Relaxed structures: SrPbZr2O6

In SrPbZr2O6 at 2.5 GPa, every Sr atom was replaced by Ca or Ba. Each began in the structure of SrPbZr2O6, and the atoms and the lattice relaxed at 2.5 GPa within its symmetry.

CaPbZr2O6 (Pmm2), at 2.5 GPa, relaxed in PBE (VASP):
{"group": "Pmm2", "cell": {"a": 4.081, "b": 8.202, "c": 4.308}, "sites": [["Ca", "1b", 0, 0.5, 0.9021], ["O", "1c", 0.5, 0, 0.5829], ["O", "1d", 0.5, 0.5, 0.576], ["O", "2g", 0, 0.2531, 0.5832], ["O", "2h", 0.5, 0.2689, 0.0377], ["Pb", "1a", 0, 0, 0.9232], ["Zr", "2h", 0.5, 0.254, 0.494]]}

BaPbZr2O6 (Pmm2), at 2.5 GPa, relaxed in PBE (VASP):
{"group": "Pmm2", "cell": {"a": 4.194, "b": 8.378, "c": 4.225}, "sites": [["Ba", "1b", 0, 0.5, 0.0103], ["O", "1c", 0.5, 0, 0.5749], ["O", "1d", 0.5, 0.5, 0.5305], ["O", "2g", 0, 0.2441, 0.5511], ["O", "2h", 0.5, 0.2586, 0.0299], ["Pb", "1a", 0, 0, 0.9193], ["Zr", "2h", 0.5, 0.2494, 0.5085]]}
